Tetragonal Pd3AuCu4Sn4 from first principles

This crystal was modelled from PdNiSn (P4/nmm) by replacing Ni by Cu, then replacing 25% of the Pd by Au in an ordered pattern.

Method
Structure relaxed by r2SCAN in the program VASP. Relaxed separately: PBEsol (GPAW).

Computing times, on virtual CPUs of a shared AMD EPYC server
Method | k-points | One run
r2SCAN (VASP) | 6×6×6 | not given
PBEsol (GPAW) | 6×6×6 | 3.2 min on 8 CPUs
OFR2 (VASP) | 6×6×6 | not given
One run is the wall time to compute the 12-atom cell from scratch, at fixed geometry with those k-points, plus any analysis of its bands, orbitals and charges, which differs between methods.

In a related crystal, the density of states within 0.4 eV of E_F still moved on a denser k-mesh. Optical values are for the mean permittivity over polarisations, from direct transitions, broadened by 0.1 eV or more, and lack excitons, local fields and phonons. They have a k-mesh of their own (8×8×8), which can leave them a few per cent off. Free electrons have Gaussian fillings of 0.2 eV here, and an assumed damping of 0.1 eV. In tests on known metals, the reflectance of orange or red light was typically 5 points off, but up to 30 in coloured ones such as copper and gold. In tests on known crystals, the index and extinction at 193 nm were typically 0.1 off, and at times 0.6. The density of states is a broadened average over interpolated bands, and can be 20% or more from the value at the Fermi level itself.

Structure
The crystal is tetragonal (I4mm). Its primitive cell in POSCAR format:
Pd3AuCu4Sn4
1.0
-3.9521 3.9521 0
-3.9521 -3.9521 0
3.9521 0 6.5737
Cu Au Pd Sn
4 1 3 4
Direct
0.0095 0.0095 0.9986
0.4891 0.4891 0.9986
0.0095 0.4891 0.9986
0.4891 0.0095 0.9986
0.8788 0.8788 0.2576
0.3931 0.3931 0.2862
0.6126 0.1126 0.7253
0.1126 0.6126 0.7253
0.0939 0.0939 0.6879
0.6002 0.6002 0.7005
0.4057 0.9057 0.3114
0.9057 0.4057 0.3114

Properties
Formation energy (eV/atom): r2SCAN gives −0.170, PBEsol gives −0.227
Volume per atom (Å³): r2SCAN gives 17.11, PBEsol gives 16.77
Reflectance at 589 nm (%): r2SCAN gives 69.0, PBEsol gives 68.4
Refractive index at 589 nm: r2SCAN gives 1.36, PBEsol gives 1.46
Extinction coefficient at 193 nm: r2SCAN gives 1.85, PBEsol gives 1.88
Density of states within 0.4 eV of E_F (states/eV per atom): r2SCAN gives 0.40, PBEsol gives 0.41

It has no band gap in r2SCAN.

Stability
Its r2SCAN energy of mixing from PdCuSn and AuCuSn in the P4/nmm structure is +5 meV/atom.